Monoclinic Pb2MnMoO6 from first principles

The starting structure is that of Pb2CoWO6 (C2/m), with Co replaced by Mn, and W replaced by Mo.

VASP relaxed the atoms and the lattice in PBE+U, with PBE PAW potentials (O, Mn_pv, Mo_pv, Pb_d), a 520 eV cutoff, Gaussian smearing of 0.05 eV, U = 3.9 eV on Mn d, U = 4.38 eV on Mo d and 5×5×3 k-points along the computed cell's own vectors. r2SCAN was run once at that geometry, with no U, from the same starting spins. The spins are collinear and spin–orbit coupling is left out, so no moment has an orbital part. An atom's moment is the part within a sphere round it, so the atoms' moments needn't add up to the cell's. In a test, such moments on V to Ni lay typically 0.2 to 0.4 μB from measured ordered moments. In a test, a search of spin orders like the one below ended with antiparallel spins for three in four known antiferromagnets, and with parallel ones for seven in eight ferromagnets.

Computing times, on virtual CPUs of a shared server
Method | k-points | Work | Runs | Total CPU time
PBE+U (VASP) | 5×5×3 | 1 cell of 20 atoms, relaxed | 8 | 2.1 h
r2SCAN (VASP) | 5×5×3 | 1 cell of 20 atoms, fixed geometry | 1 | 37 min
A total includes any relaxation, mostly from another method's geometry, and further runs for band edges, spin states, other properties or references, whose cells and meshes can differ.

A machine-learned potential finds that the relaxed structure, once disturbed, distorts and gains about 6 meV per atom or more. The PBE+U formation energy is against the pure elements, each relaxed by the same method but with no U on Mn or Mo. It includes the fitted corrections of Wang et al. (2021) that the Materials Project uses: −0.687 eV for each O, −1.668 eV for each Mn and −3.202 eV for each Mo. In a test on known compounds, such values lay typically 0.05 eV per atom from measured enthalpies, and over 0.18 in one case of ten. It doesn't show whether the crystal is stable against other compounds.

Net spin moment of the 20-atom cell: PBE+U gives 0.00 μB, r2SCAN gives 0.00 μB
Formation energy: PBE+U gives −1.846 eV/atom
Volume: PBE+U gives 13.57 Å³ per atom

In PBE+U the state given has antiparallel spins that cancel, and a gap at the computed k-points. Its spins started with sizes of 5 μB on Mn. The cell was doubled to hold this order. The crystal was first relaxed from a start with parallel spins, and two other patterns of signs were then tried at that geometry. The lower lay 6 meV per atom of Mn below the first state, so it was relaxed in its turn and is the one given. The first had parallel spins, with a net moment of 10.00 μB for this cell. So small a difference leaves the true order open. The relaxation kept the symmetry of the atoms and their starting spins. Any distortions of under 0.02 Å were then averaged out.

The crystal is monoclinic (C2/m). Its 20-atom cell in JSON:
{"lattice_angstrom": [[4.9431, -2.876, -0.0067], [4.9431, 2.876, -0.0067], [3.1367, 0.0, 9.5395]], "species": ["O", "O", "O", "O", "O", "O", "O", "O", "O", "O", "O", "O", "Mn", "Mn", "Mo", "Mo", "Pb", "Pb", "Pb", "Pb"], "fractional": [[0.1707, 0.1707, 0.0978], [0.3293, 0.3293, 0.4022], [0.8736, 0.3515, 0.3436], [0.1485, 0.6264, 0.1564], [0.6264, 0.1485, 0.1564], [0.3515, 0.8736, 0.3436], [0.6707, 0.6707, 0.5978], [0.8293, 0.8293, 0.9022], [0.3736, 0.8515, 0.8436], [0.6485, 0.1264, 0.6564], [0.1264, 0.6485, 0.6564], [0.8515, 0.3736, 0.8436], [0.0, 0.0, 0.0], [0.5, 0.5, 0.5], [0.25, 0.25, 0.25], [0.75, 0.75, 0.75], [0.6175, 0.6175, 0.1342], [0.8825, 0.8825, 0.3658], [0.1175, 0.1175, 0.6342], [0.3825, 0.3825, 0.8658]]}

Spin moments in μB, in the same order of atoms:
PBE+U: 0.00 0.00 −0.01 0.01 0.01 −0.01 0.00 0.00 0.01 −0.01 −0.01 0.01 4.59 −4.59 0.00 0.00 0.00 0.00 0.00 0.00
r2SCAN: 0.01 −0.01 −0.02 0.02 0.02 −0.02 −0.01 0.01 0.02 −0.02 −0.02 0.02 4.47 −4.47 0.00 0.00 0.00 0.00 0.00 0.00